CrMn4Co10Ge5 (R-3m)

The starting structure is Materials Project mp-1222067.

Method
VASP relaxed the atoms and the lattice in PBE, with PBE PAW potentials (Cr_pv, Mn_pv, Co, Ge_d), a 520 eV cutoff, Gaussian smearing of 0.1 eV and 7×7×7 k-points along the computed cell's own vectors. The spins are collinear and spin–orbit coupling is left out, so no moment has an orbital part. An atom's moment is the part within a sphere round it, so the atoms' moments needn't add up to the cell's. In a test, such moments on V to Ni lay typically 0.2 to 0.4 μB from measured ordered moments.

Computing times, on virtual CPUs of a shared server
Method | k-points | Work | Runs | Total CPU time
PBE (VASP) | 7×7×7 | 1 cell of 20 atoms, relaxed | 2 | 3.5 h
A total includes any relaxation, mostly from another method's geometry, and further runs for band edges, spin states, other properties or references, whose cells and meshes can differ.

The PBE formation energy is against the pure elements, each relaxed by the same method, and has no fitted corrections. In a test on known compounds, such values lay typically 0.05 eV per atom from measured enthalpies, and over 0.18 in one case of ten. It doesn't show whether the crystal is stable against other compounds.

Structure
The crystal is trigonal (R-3m). Its 20-atom cell in extended XYZ format, in Å:
20
Lattice="2.027 3.5108 0 -2.027 3.5108 0 0 -2.3406 16.546" pbc="T T T"
Cr 0 0 0
Mn 0 2.341 13.236
Mn 0 0 9.927
Mn 0 4.681 6.619
Mn 0 2.341 3.31
Co 0 0 2.484
Co 0 4.681 9.102
Co 0 2.341 5.789
Co 0 2.341 15.717
Co 0 0 12.413
Co 0 2.341 0.829
Co 0 0 7.444
Co 0 4.681 4.133
Co 0 4.681 14.062
Co 0 2.341 10.757
Ge 0 4.681 1.643
Ge 0 2.341 8.273
Ge 0 0 4.968
Ge 0 0 14.903
Ge 0 4.681 11.578

Spin moments in μB, in the same order of atoms:
PBE: 2.14 3.05 3.07 3.07 3.05 0.98 1.00 0.98 0.93 1.01 0.93 1.00 1.01 0.98 0.98 −0.05 −0.05 −0.05 −0.05 −0.05

Results
Net spin moment of the 20-atom cell: PBE gives 24.01 μB
Formation energy: PBE gives −0.221 eV/atom
Volume: PBE gives 11.77 Å³ per atom

In PBE the state given has parallel spins, and no gap or one of under 0.1 eV. Its spins started with sizes of 3 μB on Cr, 4 μB on Mn and 2.5 μB on Co. The crystal was relaxed from a start with parallel spins. No other order was tried, so the true one is left open. The relaxation kept the symmetry of the atoms and their starting spins. Any distortions of under 0.02 Å were then averaged out.